Computed properties of LaYCu4Si4 (Cmmm)

LaYCu4Si4 was modelled from YCu2Si2 (I4/mmm) by replacing 50% of the Y by La in an ordered pattern.

How was it computed?
Structure relaxed by r2SCAN in our DFT code. Relaxed separately: PBEsol (our DFT code), the machine-learned potential MACE-MPA-0 and the hybrid HSE12s (our DFT code).

Computing times, on virtual CPUs of a shared AMD EPYC server
Method | k-points | One run
r2SCAN (our DFT code) | 7×6×7 | 73 s on 1 CPU
PBEsol (our DFT code) | 7×6×7 | 49 s on 1 CPU
LAK (VASP) | 7×6×7 | not given
HSE12s (our DFT code) | 7×6×7 | 56 s on 8 CPUs
HSE06 (our DFT code) | 7×6×7 | 48 s on 8 CPUs
MACE-MPA-0 | n/a | under 1 s on 1 CPU
One run is the wall time to compute the 10-atom cell from scratch, at fixed geometry with those k-points, plus any analysis of its bands, orbitals and charges, which differs between methods.

HSE12s tends to make a metal's bands too wide and its moments too large, so a GGA is often nearer to measurement. HSE12s is a refit of the screened hybrid HSE06, with more exact exchange of half the range. The density of states is a broadened average over interpolated bands, and can be 20% or more from the value at the Fermi level itself.

Where are the atoms?
The crystal is orthorhombic (Cmmm). Its primitive cell in POSCAR format:
LaYCu4Si4
1.0
4.0665 4.0665 0
-4.0576 4.0576 0
-2.0332 -2.0332 4.945
Si Cu La Y
4 4 1 1
Direct
0.8793 0.5 0.7587
0.378 0 0.7559
0.622 0 0.2441
0.1207 0.5 0.2413
0.5 0.2542 0.5
0 0.7458 0.5
0 0.2542 0.5
0.5 0.7458 0.5
0 0 0
0.5 0.5 0

What does the calculation predict?
Property | r2SCAN | PBEsol | MACE-MPA-0 | HSE12s
Formation energy (eV/atom) | −0.617 | −0.643 | −0.588 | n/a
Volume per atom (Å³) | 16.32 | 15.93 | 16.63 | 16.56
Bulk modulus (GPa) | 119 | 124 | 107 | 109
Density of states within 0.4 eV of E_F (states/eV per atom) | 0.24 | 0.25 | n/a | 0.20
Shear modulus (GPa) | 77 | 78 | 66 | 78
Debye temperature from elasticity (K) | 464 | 464 | 431 | 467

It has no band gap in r2SCAN. It has none in HSE12s or HSE06 either.

What is known of its stability?
At 0 K, PBEsol finds no imaginary vibration at the zone centre. Its r2SCAN energy of mixing from YCu2Si2 and LaCu2Si2 in the I4/mmm structure is +11 meV/atom.